Relaxed structures: Ag5InSn2

The amount of Ga in Ag5InSn2 was varied, by putting it in place of one Sn atom (site 2 of 2) in cells of 32 and 16 atoms. In each cell the atoms and the lattice relaxed.

Ga substituting for Sn (site 2 of 2) in Ag5InSn2 (Pmm2), 12.5% Ga, relaxed in PBE (VASP):
{"group": "Imm2", "cell": {"a": 9.701, "b": 12.824, "c": 10.53}, "sites": [["Ag", "4c", 0.2447, 0.5, 0.081], ["Ag", "4c", 0.2493, 0, 0.0848], ["Ag", "4d", 0, 0.1179, 0.6684], ["Ag", "4d", 0, 0.1187, 0.1694], ["Ag", "4d", 0, 0.3823, 0.1608], ["Ag", "4d", 0, 0.3862, 0.6735], ["Ag", "8e", 0.2454, 0.3854, 0.8331], ["Ag", "8e", 0.2496, 0.3828, 0.3287], ["Ga", "2b", 0, 0.5, 0.9208], ["In", "4d", 0, 0.2502, 0.4012], ["In", "4d", 0, 0.2543, 0.9036], ["Sn", "2a", 0, 0, 0.4209], ["Sn", "2a", 0, 0, 0.9201], ["Sn", "2b", 0, 0.5, 0.419], ["Sn", "8e", 0.2481, 0.2516, 0.5967]]}

Ga substituting for Sn (site 2 of 2) in Ag5InSn2 (Pmm2), 25% Ga, relaxed in PBE (VASP):
{"group": "Fmm2", "cell": {"a": 9.601, "b": 12.788, "c": 10.532}, "sites": [["Ag", "8c", 0, 0.1143, 0.4216], ["Ag", "8c", 0, 0.117, 0.9151], ["Ag", "8d", 0.2445, 0, 0.8305], ["Ag", "16e", 0.2458, 0.1144, 0.5817], ["Ga", "4a", 0, 0, 0.6716], ["In", "8c", 0, 0.247, 0.6515], ["Sn", "4a", 0, 0, 0.1698], ["Sn", "8b", 0.25, 0.25, 0.3472]]}
